Relaxed structures: Pr2O3

Biaxial strain was applied to Pr2O3 in the (10-10) plane. Positive strain is tensile. The atoms and the rest of the lattice relaxed, so that the only stress is the imposed one.

Pr2O3 (P-3m1), -2% biaxial strain in the (10-10) plane, spin-polarized, relaxed in PBE (VASP):
{"group": "C2/m", "cell": {"a": 6.839, "b": 3.757, "c": 5.886, "beta": 91.2}, "sites": [["O", "2a", 0, 0, 0], ["O", "4i", 0.1649, 0.5, 0.6488], ["Pr", "4i", 0.1575, 0.5, 0.2428]]}

Pr2O3 (P-3m1), -1% biaxial strain in the (10-10) plane, spin-polarized, relaxed in PBE (VASP):
{"group": "C2/m", "cell": {"a": 6.718, "b": 3.796, "c": 5.946, "beta": 90.64}, "sites": [["O", "2a", 0, 0, 0], ["O", "4i", 0.1664, 0.5, 0.6483], ["Pr", "4i", 0.1628, 0.5, 0.2433]]}

Pr2O3 (P-3m1), +1% biaxial strain in the (10-10) plane, spin-polarized, relaxed in PBE (VASP):
{"group": "C2/m", "cell": {"a": 6.567, "b": 3.872, "c": 6.068, "beta": 90.77}, "sites": [["O", "2a", 0, 0, 0], ["O", "4i", 0.1667, 0.5, 0.3531], ["Pr", "4i", 0.1714, 0.5, 0.7551]]}

Pr2O3 (P-3m1), +2% biaxial strain in the (10-10) plane, spin-polarized, relaxed in PBE (VASP):
{"group": "C2/m", "cell": {"a": 6.504, "b": 3.911, "c": 6.128, "beta": 91.62}, "sites": [["O", "2a", 0, 0, 0], ["O", "4i", 0.1666, 0.5, 0.3539], ["Pr", "4i", 0.1766, 0.5, 0.7538]]}

Pr2O3 (P-3m1), +2% biaxial strain in the (10-10) plane, other dimensions held, spin-polarized, relaxed in PBE (VASP):
{"group": "C2/m", "cell": {"a": 6.641, "b": 3.911, "c": 6.128, "beta": 90.0}, "sites": [["O", "2a", 0, 0, 0], ["O", "4i", 0.1672, 0.5, 0.6469], ["Pr", "4i", 0.1694, 0.5, 0.2467]]}
